Relaxed structures: FeCo4

Films of FeCo4 with (100) faces were cut to different thicknesses. Each has the bulk's composition, and bare surfaces. Indices refer to the conventional cell of the ordered crystal (C2/m). On the cubic axes of the simpler crystal in which Fe and Co aren't told apart, (100) is of the type {211}. The in-plane lattice was held at the bulk's, and all atoms relaxed.

The (100) surface of FeCo4 (C2/m), 3.6 Å film, spin-polarized, relaxed in PBEsol (VASP):
5
Lattice="6.031 0 0 0 2.4676 0 0 0 15.7828" pbc="T T F"
Co 6.011 0 6.596
Co 4.033 1.234 7.199
Fe 1.988 0 7.891
Co 5.973 1.234 8.583
Co 3.996 0 9.187

The (100) surface of FeCo4 (C2/m), 7.1 Å film, spin-polarized, relaxed in PBEsol (VASP):
10
Lattice="6.031 0 0 0 2.4676 0 0 0 19.3347" pbc="T T F"
Co 5.955 0 6.594
Co 4.012 1.234 7.267
Fe 1.979 0 7.805
Co 5.985 1.234 8.618
Co 3.99 0 9.322
Co 1.973 1.234 10.012
Co 6.008 0 10.716
Fe 3.984 1.234 11.53
Co 1.95 0 12.067
Co 0.008 1.234 12.741

The (100) surface of FeCo4 (C2/m), 10.7 Å film, spin-polarized, relaxed in PBEsol (VASP):
15
Lattice="6.031 0 0 0 2.4676 0 0 0 22.8867" pbc="T T F"
Co 5.975 0 6.599
Co 4.026 1.234 7.24
Fe 1.991 0 7.812
Co 5.983 1.234 8.635
Co 3.984 0 9.286
Co 1.959 1.234 10.021
Co 6.006 0 10.744
Fe 3.975 1.234 11.443
Co 1.944 0 12.143
Co 5.991 1.234 12.866
Co 3.967 0 13.601
Co 1.967 1.234 14.252
Fe 5.96 0 15.074
Co 3.925 1.234 15.647
Co 1.975 0 16.288
